Computed properties of Tl5AgO2S (P4/mmm)

This crystal was modelled from Rb5AgO2Te (P4/mmm) by replacing Te by S, then replacing Rb by Tl.

r2SCAN: meta-GGA DFT (VASP), gave the structure
HSE06: hybrid DFT (VASP), at the r2SCAN geometry
PBEsol: plane-wave DFT (VASP), relaxed for itself
MACE-MPA-0: machine-learned potential, relaxed for itself

Computing times, on virtual CPUs of a shared Intel Xeon server
Method | k-points | One run
r2SCAN (VASP) | 6×6×4 | not given
r2SCAN (GPAW) | 6×6×4 | 4.6 min on 8 CPUs
PBEsol (VASP) | 6×6×4 | not given
LAK (VASP) | 6×6×4 | not given
MS0 (VASP) | 6×6×4 | not given
HSE06 (VASP) | 6×6×4 | not given
MACE-MPA-0 | n/a | under 1 s on 1 CPU
One run is the wall time to compute the 9-atom cell from scratch, at fixed geometry with those k-points, plus any analysis of its bands, orbitals and charges, which differs between methods. HSE06 (VASP) takes its exact exchange from every second k-point along each axis.

A machine-learned potential finds that this structure, once disturbed, distorts and gains at least 139 meV per atom. The formation energy's elemental references include the S8 molecule. HSE06 tends to make a metal's bands too wide and its moments too large, so a GGA is often nearer to measurement. The density of states is a broadened average over interpolated bands, and can be 20% or more from the value at the Fermi level itself.

Property | r2SCAN | HSE06 | PBEsol | MACE-MPA-0
Formation energy (eV/atom) | −0.289 | n/a | −0.209 | −0.307
Volume per atom (Å³) | 28.15 | n/a | 26.96 | 29.43
Density of states within 0.4 eV of E_F (states/eV per atom) | 0.14 | 0.07 | 0.15 | n/a

It has no band gap in r2SCAN. It has none in HSE06 either.

At 0 K, PBEsol finds a vibration that is very soft or unstable.

The crystal is tetragonal (P4/mmm). Its primitive cell in JSON:
{"lattice_angstrom": [[5.0863, 0.0, 0.0], [0.0, 5.0863, 0.0], [0.0, 0.0, 9.7936]], "species": ["O", "O", "Tl", "Tl", "Tl", "Tl", "Tl", "Ag", "S"], "fractional": [[0.0, 0.0, 0.2938], [0.0, 0.0, 0.7062], [0.0, 0.0, 0.0], [0.0, 0.5, 0.2291], [0.0, 0.5, 0.7709], [0.5, 0.0, 0.2291], [0.5, 0.0, 0.7709], [0.0, 0.0, 0.5], [0.5, 0.5, 0.0]]}